Relaxed structures: Cd4Mg3ZnS2Te6

Shear strain was applied to Cd4Mg3ZnS2Te6 between [010] and [100]. The strain is the decrease of the right angle between them, in hundredths of a radian. Indices refer to the conventional cell of the ordered crystal (Cm). On the hexagonal axes of the simpler crystal in which Mg and Zn aren't told apart, [010] is of the type <11-20>. Only the atoms relaxed in the strained cells.

Cd4Mg3ZnS2Te6 (Cm), +1.5% shear strain between [010] and [100], relaxed in r2SCAN (VASP):
16
Lattice="-4.4307 -0.0334 0 -0.0148 -1.9723 -7.4323 -2.3129 -13.0985 7.4538" pbc="T T T"
Mg -4.448 -1.578 -4.91
Te -4.449 -5.613 -3.817
S -2.232 -1.713 -3.523
Cd -4.511 -8.35 -3.063
Cd -2.241 -4.178 -2.88
Te -2.291 -9.12 -1.559
Mg -2.224 -0.555 -1.167
Zn -2.31 -11.708 -0.863
Te -2.226 -4.605 -0.126
S -4.438 -0.778 0.195
Cd -2.281 -7.341 0.588
Cd -4.449 -3.243 0.853
Te -2.299 -11.953 1.769
Te -4.492 -8.027 2.129
Mg -4.52 -10.717 2.843
Te -4.505 -10.909 5.623

Cd4Mg3ZnS2Te6 (Cm), +1.5% shear strain between [010] and [100], relaxed in PBEsol (VASP):
16
Lattice="-4.4059 -0.033 0 -0.0147 -1.9624 -7.3956 -2.3 -12.9508 7.3952" pbc="T T T"
Mg -4.427 -1.594 -4.877
Te -4.428 -5.549 -3.805
S -2.223 -1.693 -3.506
Cd -4.483 -8.259 -3.056
Cd -2.233 -4.135 -2.869
Te -2.275 -9.018 -1.567
Mg -2.214 -0.577 -1.154
Zn -2.291 -11.589 -0.885
Te -2.217 -4.551 -0.134
S -4.416 -0.77 0.194
Cd -2.264 -7.264 0.572
Cd -4.428 -3.213 0.845
Te -2.284 -11.833 1.727
Te -4.463 -7.917 2.104
Mg -4.494 -10.604 2.812
Te -4.474 -10.785 5.584

Cd4Mg3ZnS2Te6 (Cm), +3% shear strain between [010] and [100], relaxed in r2SCAN (VASP):
16
Lattice="-4.4307 -0.0668 0.0001 -0.0296 -1.9723 -7.4323 -2.4105 -13.1152 7.4539" pbc="T T T"
Mg -4.467 -1.611 -4.91
Te -4.469 -5.649 -3.818
S -2.249 -1.73 -3.523
Cd -4.589 -8.384 -3.061
Cd -2.268 -4.195 -2.882
Te -2.365 -9.138 -1.557
Mg -2.232 -0.572 -1.168
Zn -2.399 -11.728 -0.862
Te -2.239 -4.621 -0.128
S -4.446 -0.81 0.195
Cd -2.346 -7.356 0.588
Cd -4.469 -3.276 0.852
Te -2.383 -11.97 1.769
Te -4.553 -8.058 2.129
Mg -4.611 -10.749 2.842
Te -4.576 -10.942 5.621

Cd4Mg3ZnS2Te6 (Cm), +3% shear strain between [010] and [100], relaxed in PBEsol (VASP):
16
Lattice="-4.4059 -0.0661 0 -0.0294 -1.9624 -7.3956 -2.397 -12.9673 7.3952" pbc="T T T"
Mg -4.45 -1.627 -4.876
Te -4.452 -5.583 -3.805
S -2.244 -1.709 -3.504
Cd -4.556 -8.292 -3.054
Cd -2.264 -4.152 -2.87
Te -2.345 -9.033 -1.566
Mg -2.226 -0.593 -1.152
Zn -2.379 -11.606 -0.887
Te -2.232 -4.568 -0.135
S -4.428 -0.803 0.195
Cd -2.324 -7.279 0.574
Cd -4.449 -3.246 0.845
Te -2.365 -11.851 1.724
Te -4.519 -7.95 2.106
Mg -4.581 -10.638 2.81
Te -4.542 -10.819 5.581

Cd4Mg3ZnS2Te6 (Cm), +4.5% shear strain between [010] and [100], relaxed in r2SCAN (VASP):
16
Lattice="-4.4307 -0.1002 0.0001 -0.0444 -1.9723 -7.4323 -2.5081 -13.1319 7.4539" pbc="T T T"
Mg -4.486 -1.644 -4.909
Te -4.489 -5.684 -3.82
S -2.266 -1.746 -3.522
Cd -4.668 -8.416 -3.057
Cd -2.296 -4.213 -2.884
Te -2.44 -9.154 -1.553
Mg -2.242 -0.588 -1.167
Zn -2.487 -11.747 -0.863
Te -2.252 -4.639 -0.13
S -4.454 -0.844 0.197
Cd -2.412 -7.372 0.591
Cd -4.489 -3.311 0.851
Te -2.466 -11.987 1.768
Te -4.615 -8.09 2.133
Mg -4.701 -10.781 2.839
Te -4.645 -10.977 5.618

Cd4Mg3ZnS2Te6 (Cm), +4.5% shear strain between [010] and [100], relaxed in PBEsol (VASP):
16
Lattice="-4.4059 -0.0991 0 -0.0442 -1.9624 -7.3956 -2.494 -12.9838 7.3952" pbc="T T T"
Mg -4.472 -1.66 -4.875
Te -4.47 -5.617 -3.806
S -2.265 -1.725 -3.503
Cd -4.633 -8.324 -3.051
Cd -2.29 -4.169 -2.87
Te -2.417 -9.049 -1.562
Mg -2.238 -0.609 -1.151
Zn -2.468 -11.624 -0.891
Te -2.242 -4.585 -0.136
S -4.439 -0.836 0.197
Cd -2.386 -7.294 0.577
Cd -4.467 -3.28 0.845
Te -2.449 -11.869 1.721
Te -4.577 -7.981 2.109
Mg -4.673 -10.671 2.806
Te -4.612 -10.853 5.576
